Computed properties of Pb3HfZrO7 (I4mm)

Pb3HfZrO7 was derived from Sr3HfTiO7 (I4mm; itself made from Sr3Ti2O7 by substitution) by replacing Ti by Zr, then replacing Sr by Pb.

How was it computed?
The geometry is from PBEsol (VASP, 520 eV cutoff) under symmetry constraints. Single-point runs followed with LAK (VASP). Values from the machine-learned potential MACE-MPA-0 follow a separate relaxation.

Computing times, on virtual CPUs of a shared server
Method | k-points | One run
PBEsol (VASP) | 6×6×6 | 3.7 min on 2 CPUs
LAK (VASP) | 6×6×6 | 6.6 min on 2 CPUs
MACE-MPA-0 | n/a | under 1 s on 1 CPU
One run is the wall time to compute the 12-atom cell from scratch, at fixed geometry with those k-points, plus any analysis of its bands, orbitals and charges, which differs between methods.

A machine-learned potential finds that this structure, once disturbed, distorts and gains at least 38 meV per atom. Spin-orbit coupling is left out of the properties listed below, though the crystal holds Pb.

Where are the atoms?
Tetragonal, I4mm (No. 107), with a = 4.091 Å, c = 21.469 Å
O 4b (0, 1/2, 0.1048), 2a (0, 0, 0.1980), 2a (0, 0, 0.0026), 4b (0, 1/2, 0.4122), 2a (0, 0, 0.8042)
Zr 2a (0, 0, 0.8997)
Pb 2a (0, 0, 0.6797), 2a (0, 0, 0.4880), 2a (0, 0, 0.2987)
Hf 2a (0, 0, 0.0953)

What does the calculation predict?
Property | Method and value
Band gap (eV) | PBEsol gives 1.84, LAK gives 2.41
Formation energy (eV/atom) | PBEsol gives −2.307, MACE-MPA-0 gives −2.366
Volume per atom (Å³) | PBEsol gives 14.97, MACE-MPA-0 gives 15.74
Harmonic-mean electron mass (m_e) | PBEsol gives 0.442
Harmonic-mean hole mass (m_e) | PBEsol gives 0.61

In PBEsol the gap is direct; the valence edge is mainly O p and Pb s; the conduction edge is mainly Pb p and O p.

What is known of its stability?
At 0 K, MACE-MPA-0 finds it unstable, with imaginary vibration at the zone centre (down to 94i cm⁻¹).